Relaxed structures: ScGaO3

In ScGaO3, every Sc atom was replaced by Al, Y or In. Each began in the structure of ScGaO3, and the atoms and the lattice relaxed within its symmetry.

ScGaO3 (Pnma), relaxed in r2SCAN+rVV10 (VASP):
{"group": "Pnma", "cell": {"a": 5.346, "b": 7.458, "c": 5.014}, "sites": [["Ga", "4b", 0, 0, 0.5], ["O", "4c", 0.0584, 0.75, 0.6382], ["O", "8d", 0.1907, 0.5701, 0.186], ["Sc", "4c", 0.0716, 0.25, 0.9749]]}

AlGaO3 (Pnma), unstable to distortion according to a learned potential, relaxed in r2SCAN (VASP):
{"group": "Pnma", "cell": {"a": 4.925, "b": 7.704, "c": 4.888}, "sites": [["Al", "4c", 0.0178, 0.25, 0.0089], ["Ga", "4b", 0, 0, 0.5], ["O", "4c", 0.1287, 0.75, 0.6449], ["O", "8d", 0.17, 0.5808, 0.1608]]}

AlGaO3 (Pnma), unstable to distortion according to a learned potential, relaxed in PBEsol (VASP):
{"group": "Pnma", "cell": {"a": 4.944, "b": 7.658, "c": 4.892}, "sites": [["Al", "4c", 0.0248, 0.25, 0.0053], ["Ga", "4b", 0, 0, 0.5], ["O", "4c", 0.1229, 0.75, 0.6462], ["O", "8d", 0.171, 0.5806, 0.1632]]}

AlGaO3 (Pnma), unstable to distortion according to a learned potential, relaxed in r2SCAN+rVV10 (VASP):
{"group": "Pnma", "cell": {"a": 4.922, "b": 7.659, "c": 4.878}, "sites": [["Al", "4c", 0.0207, 0.25, 0.0078], ["Ga", "4b", 0, 0, 0.5], ["O", "4c", 0.1261, 0.75, 0.6451], ["O", "8d", 0.1698, 0.5806, 0.1614]]}

InGaO3 (Pnma), relaxed in r2SCAN (VASP):
{"group": "Pnma", "cell": {"a": 5.361, "b": 7.661, "c": 5.154}, "sites": [["Ga", "4b", 0, 0, 0.5], ["In", "4c", 0.06, 0.25, 0.9778], ["O", "4c", 0.0583, 0.75, 0.6264], ["O", "8d", 0.1978, 0.5676, 0.1944]]}

InGaO3 (Pnma), relaxed in r2SCAN+rVV10 (VASP):
{"group": "Pnma", "cell": {"a": 5.348, "b": 7.624, "c": 5.144}, "sites": [["Ga", "4b", 0, 0, 0.5], ["In", "4c", 0.0604, 0.25, 0.9783], ["O", "4c", 0.0575, 0.75, 0.6257], ["O", "8d", 0.1972, 0.5671, 0.1935]]}

AlGaO3 (Pnma), held on the lattice of ScGaO3, relaxed in r2SCAN (VASP):
{"group": "Pnma", "cell": {"a": 5.354, "b": 7.488, "c": 5.03}, "sites": [["Al", "4c", 0.0126, 0.25, 0.0155], ["Ga", "4b", 0, 0, 0.5], ["O", "4c", 0.1243, 0.75, 0.6447], ["O", "8d", 0.1629, 0.5746, 0.1605]]}

AlGaO3 (Pnma), held on the lattice of ScGaO3, relaxed in PBEsol (VASP):
{"group": "Pnma", "cell": {"a": 5.338, "b": 7.493, "c": 5.011}, "sites": [["Al", "4c", 0.0191, 0.25, 0.0128], ["Ga", "4b", 0, 0, 0.5], ["O", "4c", 0.1224, 0.75, 0.6452], ["O", "8d", 0.1637, 0.5747, 0.1621]]}

AlGaO3 (Pnma), held on the lattice of ScGaO3, relaxed in r2SCAN+rVV10 (VASP):
{"group": "Pnma", "cell": {"a": 5.346, "b": 7.458, "c": 5.014}, "sites": [["Al", "4c", 0.0147, 0.25, 0.015], ["Ga", "4b", 0, 0, 0.5], ["O", "4c", 0.1233, 0.75, 0.6446], ["O", "8d", 0.1631, 0.5744, 0.1606]]}
